Relaxed structures: V

Hydrostatic pressure was applied to V. The atoms and the lattice relaxed at each pressure.

V (Im-3m), at 1.5 GPa, relaxed in PBEsol (VASP):
{"group": "Im-3m", "cell": {"a": 2.951}, "sites": [["V", "2a", 0, 0, 0]]}

V (Im-3m), at 1.5 GPa, relaxed in WC (Quantum ESPRESSO):
{"group": "Im-3m", "cell": {"a": 2.953}, "sites": [["V", "2a", 0, 0, 0]]}

V (Im-3m), at 1.5 GPa, relaxed in r2SCAN (VASP):
{"group": "Im-3m", "cell": {"a": 2.976}, "sites": [["V", "2a", 0, 0, 0]]}

V (Im-3m), at 1.5 GPa, relaxed in RPBE (SIESTA):
{"group": "Im-3m", "cell": {"a": 3.023}, "sites": [["V", "2a", 0, 0, 0]]}

V (Im-3m), at 3 GPa, relaxed in WC (Quantum ESPRESSO):
{"group": "Im-3m", "cell": {"a": 2.946}, "sites": [["V", "2a", 0, 0, 0]]}

V (Im-3m), at 3 GPa, relaxed in r2SCAN (VASP):
{"group": "Im-3m", "cell": {"a": 2.969}, "sites": [["V", "2a", 0, 0, 0]]}

V (Im-3m), at 3 GPa, relaxed in RPBE (SIESTA):
{"group": "Im-3m", "cell": {"a": 3.014}, "sites": [["V", "2a", 0, 0, 0]]}

V (Im-3m), at 6 GPa, relaxed in WC (Quantum ESPRESSO):
{"group": "Im-3m", "cell": {"a": 2.932}, "sites": [["V", "2a", 0, 0, 0]]}

V (Im-3m), at 6 GPa, relaxed in r2SCAN (VASP):
{"group": "Im-3m", "cell": {"a": 2.955}, "sites": [["V", "2a", 0, 0, 0]]}

V (Im-3m), at 6 GPa, relaxed in RPBE (SIESTA):
{"group": "Im-3m", "cell": {"a": 2.999}, "sites": [["V", "2a", 0, 0, 0]]}
